Orthorhombic TaNbGe4 from first principles

TaNbGe4 was derived from TiVGe4 (F222; itself made from TiSi2 by substitution) by replacing V by Nb, then replacing Ti by Ta.

How was it computed?
We optimised the atoms and lattice with plane-wave r2SCAN in our DFT code, keeping the symmetry. For comparison we relaxed it with PBEsol (our DFT code) and the machine-learned potential PET-MAD-S 1.6.

Computing times, on virtual CPUs of a shared Intel Xeon (Granite Rapids) server
Method | k-points | One run
r2SCAN (our DFT code) | 10×10×10 | 4 min on 2 CPUs
r2SCAN (VASP) | 10×10×10 | not given
PBEsol (our DFT code) | 10×10×10 | 3 min on 2 CPUs
r2SCAN+rVV10 (our DFT code) | 10×10×10 | 4.3 min on 1 CPU
PET-MAD-S 1.6 | n/a | under 1 s on 1 CPU
One run is the wall time to compute the 6-atom cell from scratch, at fixed geometry with those k-points, plus any analysis of its bands, orbitals and charges, which differs between methods.

The density of states is a broadened average over interpolated bands, and can be 20% or more from the value at the Fermi level itself.

Where are the atoms?
The crystal is orthorhombic (F222). Its primitive cell in POSCAR format:
TaNbGe4
1.0
0 4.4376 4.4126
2.4895 0 4.4126
2.4895 4.4376 0
Ta Nb Ge
1 1 4
Direct
0.75 0.75 0.75
0.5 0.5 0.5
0.8442 0.1558 0.8442
0.1558 0.8442 0.1558
0.0942 0.4058 0.0942
0.4058 0.0942 0.4058

What is known of its stability?
At 0 K, PET-MAD-S 1.6 finds no imaginary vibration in a supercell of 48 atoms.

What does the calculation predict?
Method | Formation energy (eV/atom) | Volume per atom (Å³) | Bulk modulus (GPa) | Density of states at E_F (states/eV per atom)
r2SCAN | −0.222 | 16.25 | n/a | 0.31
PBEsol | −0.340 | 15.94 | n/a | 0.40
PET-MAD-S 1.6 | −0.263 | 16.06 | 136 | n/a

It has no band gap in r2SCAN, and the states at the Fermi level are mainly Nb d and Ta d.